Relaxed structures: Co5InAl4

Films of Co5InAl4 with (110) faces were cut to different thicknesses. Each has the bulk's composition, and bare surfaces. The in-plane lattice was held at the bulk's, and all atoms relaxed.

Co5InAl4 (P4/mmm), relaxed in PBEsol:
{"group": "P4/mmm", "cell": {"a": 2.838, "c": 14.789}, "sites": [["Al", "2h", 0.5, 0.5, 0.0955], ["Al", "2h", 0.5, 0.5, 0.2868], ["Co", "1a", 0, 0, 0], ["Co", "2g", 0, 0, 0.1896], ["Co", "2g", 0, 0, 0.3792], ["In", "1d", 0.5, 0.5, 0.5]]}

The (110) surface of Co5InAl4 (P4/mmm), 4.0 Å film, spin-polarized, relaxed in PBEsol:
20
Lattice="14.7891 0 0 0 4.0138 0 0 0 15.0069" pbc="T T F"
Al 1.332 0 6.245
Al 3.957 0 6.158
Al 10.832 0 6.158
Al 13.457 0 6.245
In 7.395 0 6.356
Co 0 2.007 6.675
Co 2.687 2.007 6.652
Co 12.102 2.007 6.652
Co 5.311 2.007 6.902
Co 9.478 2.007 6.902
Co 5.311 0 8.105
Co 9.478 0 8.105
Co 0 0 8.332
Co 2.687 0 8.355
Co 12.102 0 8.355
In 7.395 2.007 8.651
Al 1.332 2.007 8.762
Al 3.957 2.007 8.848
Al 10.832 2.007 8.848
Al 13.457 2.007 8.762

The (110) surface of Co5InAl4 (P4/mmm), 4.0 Å film, spin-polarized, relaxed in r2SCAN (doubtful):
20
Lattice="14.8002 0 0 0 4.0199 0 0 0 15.0069" pbc="T T F"
Al 3.938 0 6.05
Al 10.862 0 6.05
Al 1.319 0 6.172
Al 13.481 0 6.172
In 7.4 0 6.394
Co 0 2.01 6.64
Co 2.671 2.01 6.63
Co 12.129 2.01 6.63
Co 5.176 2.01 6.831
Co 9.625 2.01 6.831
Co 5.176 0 8.176
Co 9.625 0 8.176
Co 0 0 8.367
Co 2.671 0 8.377
Co 12.129 0 8.377
In 7.4 2.01 8.612
Al 1.319 2.01 8.835
Al 13.481 2.01 8.835
Al 3.938 2.01 8.956
Al 10.862 2.01 8.956

The (110) surface of Co5InAl4 (P4/mmm), 6.0 Å film, relaxed in PBEsol:
30
Lattice="14.7891 0 0 0 4.0138 0 0 0 17.0138" pbc="T T F"
In 7.395 0 6.126
Al 1.423 0 6.447
Al 13.366 0 6.447
Al 4.279 0 6.459
Al 10.511 0 6.459
Co 0 2.007 6.595
Co 2.854 2.007 6.593
Co 5.68 2.007 6.587
Co 9.109 2.007 6.587
Co 11.935 2.007 6.593
Co 0 0 8.507
Co 2.836 0 8.507
Co 5.682 0 8.507
Co 9.107 0 8.507
Co 11.953 0 8.507
Al 1.424 2.007 8.507
Al 4.274 2.007 8.507
In 7.395 2.007 8.507
Al 10.516 2.007 8.507
Al 13.365 2.007 8.507
Co 0 2.007 10.418
Co 2.854 2.007 10.42
Co 5.68 2.007 10.427
Co 9.109 2.007 10.427
Co 11.935 2.007 10.42
Al 1.423 0 10.567
Al 4.279 0 10.555
Al 10.511 0 10.555
Al 13.366 0 10.567
In 7.395 0 10.888

The (110) surface of Co5InAl4 (P4/mmm), 6.0 Å film, relaxed in r2SCAN:
30
Lattice="14.8002 0 0 0 4.0199 0 0 0 17.0138" pbc="T T F"
In 7.4 0 6.093
Al 1.422 0 6.453
Al 4.277 0 6.469
Al 10.523 0 6.469
Al 13.378 0 6.453
Co 0 2.01 6.593
Co 2.854 2.01 6.594
Co 5.683 2.01 6.577
Co 9.118 2.01 6.577
Co 11.946 2.01 6.594
Co 0 0 8.507
Co 2.838 0 8.507
Co 5.683 0 8.507
Co 9.118 0 8.507
Co 11.962 0 8.507
Al 1.424 2.01 8.507
Al 4.279 2.01 8.507
In 7.4 2.01 8.507
Al 10.521 2.01 8.507
Al 13.377 2.01 8.507
Co 0 2.01 10.421
Co 2.854 2.01 10.42
Co 5.683 2.01 10.437
Co 9.118 2.01 10.437
Co 11.946 2.01 10.42
Al 4.277 0 10.545
Al 10.523 0 10.545
Al 1.422 0 10.561
Al 13.378 0 10.561
In 7.4 0 10.92

The (110) surface of Co5InAl4 (P4/mmm), 8.0 Å film, relaxed in PBEsol:
40
Lattice="14.7891 0 0 0 4.0138 0 0 0 19.0207" pbc="T T F"
In 7.395 0 6.065
Al 1.422 0 6.439
Al 4.264 0 6.435
Al 10.525 0 6.435
Al 13.367 0 6.439
Co 0 2.007 6.612
Co 2.852 2.007 6.607
Co 5.658 2.007 6.561
Co 9.131 2.007 6.561
Co 11.937 2.007 6.607
In 7.395 2.007 8.441
Co 0 0 8.525
Co 2.842 0 8.523
Co 5.676 0 8.503
Co 9.113 0 8.503
Co 11.947 0 8.523
Al 1.426 2.007 8.52
Al 4.283 2.007 8.525
Al 10.507 2.007 8.525
Al 13.364 2.007 8.52
Al 1.426 0 10.5
Al 4.283 0 10.495
Al 10.507 0 10.495
Al 13.364 0 10.5
Co 0 2.007 10.496
Co 2.842 2.007 10.497
Co 5.676 2.007 10.518
Co 9.113 2.007 10.518
Co 11.947 2.007 10.497
In 7.395 0 10.58
Co 0 0 12.409
Co 2.852 0 12.414
Co 11.937 0 12.414
Co 5.658 0 12.46
Co 9.131 0 12.46
Al 1.422 2.007 12.582
Al 4.264 2.007 12.586
Al 10.525 2.007 12.586
Al 13.367 2.007 12.582
In 7.395 2.007 12.955
